TiV3Mn4 (Fmmm)

TiV3Mn4 was modelled from TiV3Mn4 (Pmmm) by rearranging the Ti and V atoms into a pattern of space group Fmmm.

PBEsol: plane-wave DFT (Quantum ESPRESSO), gave the structure
PET-OMat-S: machine-learned potential, relaxed for itself
MS-B86bl: meta-GGA DFT (VASP), at the PBEsol geometry

Computing times, on virtual CPUs of a shared Intel Xeon server
Method | k-points | One run
PBEsol (Quantum ESPRESSO) | 6×6×6 | 15 min on 16 CPUs
r2SCAN (VASP) | 6×6×6 | not given
MS-B86bl (VASP) | 6×6×6 | not given
PET-OMat-S | n/a | under 1 s on 1 CPU
One run is the wall time to compute the 16-atom cell from scratch, at fixed geometry with those k-points, plus any analysis of its bands, orbitals and charges, which differs between methods.

The formation energy's elemental references include antiferromagnetic fcc Mn. MS-B86bl is a meta-GGA “made simple”, meant for molecules on metals. The density of states is a broadened average over interpolated bands, and can be 20% or more from the value at the Fermi level itself. The spins were started parallel, and another order may lie lower.

The crystal is orthorhombic (Fmmm). Its primitive cell in POSCAR format:
TiV3Mn4
1.0
-2.8605 4.0545 0.0026
-2.8605 -4.0545 -0.0026
2.8605 -0.0051 8.0737
Ti V Mn
2 6 8
Direct
0.9999 0.9999 0.9999
0.2501 0.2501 0.5001
0.5002 0.5002 0.0004
0.7498 0.7498 0.4996
0.376 0.874 0.25
0.874 0.376 0.25
0.625 0.125 0.75
0.125 0.625 0.75
0 0.5 0.0001
0.5 0 0.0001
0.25 0.75 0.4999
0.75 0.25 0.4999
0.8699 0.8699 0.25
0.3801 0.3801 0.25
0.125 0.125 0.75
0.625 0.625 0.75

At 0 K, PET-OMat-S finds no imaginary vibration in a supercell of 64 atoms. In PBEsol another ordering, of space group Pmmm, lies 2 meV/atom lower.

Formation energy (eV/atom): PBEsol gives −0.325, PET-OMat-S gives −0.316
Spin moment per atom (μB): PBEsol gives 0.05, MS-B86bl gives 0.04
Volume per atom (Å³): PBEsol gives 11.70, PET-OMat-S gives 12.18
Bulk modulus (GPa): PET-OMat-S gives 206
Density of states within 0.4 eV of E_F (states/eV per atom): PBEsol gives 0.59, MS-B86bl gives 0.49

It has no band gap in PBEsol, and the states at the Fermi level are mainly Mn d.